Relaxed structures: Bi2Sb2S3Te3

One point defect at a time was put into a sheet of Bi2Sb2S3Te3: Te vacancy (site 1 of 3); Te vacancy (site 2 of 3). The perfect cell has 20 atoms. Its lattice was held, and the atoms relaxed.

A sheet of Bi2Sb2S3Te3, relaxed in PBE (VASP):
20
Lattice="0 -8.3461 0 7.2502 4.173 0 0 0 20.3513" pbc="T T F"
Te 4.77 -4.173 6.458
Te 4.77 0 6.458
S 1.289 -6.26 6.919
S 1.289 -2.087 6.919
Sb 2.393 -4.173 8.166
Sb 2.393 0 8.166
Bi 6.054 -2.087 8.361
Bi 6.054 2.087 8.361
Te 3.599 -6.26 10.349
Te 3.599 -2.087 10.349
Te 0.041 -4.173 10.445
Te 0.041 0 10.445
Bi 4.865 -4.173 12.428
Bi 4.865 0 12.428
Sb 1.168 -6.26 12.634
Sb 1.168 -2.087 12.634
S 2.292 -4.173 13.865
S 6.154 -2.087 13.853
S 2.292 0 13.865
S 6.154 2.087 13.853

A neutral Te vacancy (site 1 of 3) in a sheet of Bi2Sb2S3Te3, 20-atom cell, relaxed in PBE (VASP):
19
Lattice="0 -8.3461 0 7.2502 4.173 0 0 0 20.3513" pbc="T T F"
Te 4.75 -4.173 6.471
Te 4.93 0 6.667
S 1.322 -6.313 6.874
S 1.322 -2.033 6.874
Sb 2.353 -4.173 8.122
Sb 2.378 0 8.083
Bi 6.032 -2.231 8.525
Bi 6.032 2.231 8.525
Te 3.596 -6.224 10.333
Te 3.596 -2.123 10.333
Te 0.006 -4.173 10.417
Bi 5.294 -4.173 12.022
Bi 4.763 0 12.438
Sb 1.107 -6.159 12.706
Sb 1.107 -2.187 12.706
S 6.113 -2.131 13.805
S 6.113 2.131 13.805
S 2.089 -4.173 13.95
S 2.291 0 13.851

A neutral Te vacancy (site 2 of 3) in a sheet of Bi2Sb2S3Te3, 20-atom cell, spin-polarized, relaxed in PBE (VASP):
19
Lattice="0 -8.3461 0 7.2502 4.173 0 0 0 20.3513" pbc="T T F"
Te 4.795 -4.181 6.452
Te 4.795 0.008 6.452
S 1.307 -6.26 6.884
S 1.232 -2.087 7.127
Sb 2.432 -4.19 8.108
Sb 2.432 0.017 8.108
Bi 6.07 -2.087 8.37
Bi 5.678 2.087 8.546
Te 0.024 -4.112 10.423
Te 3.648 -2.087 10.379
Te 0.024 -0.061 10.423
Bi 4.934 -4.226 12.369
Bi 4.934 0.053 12.369
Sb 1.272 -6.26 12.618
Sb 1.198 -2.087 12.645
S 6.153 -2.087 13.695
S 2.264 -4.229 13.88
S 2.264 0.056 13.88
S 6.218 2.087 13.877
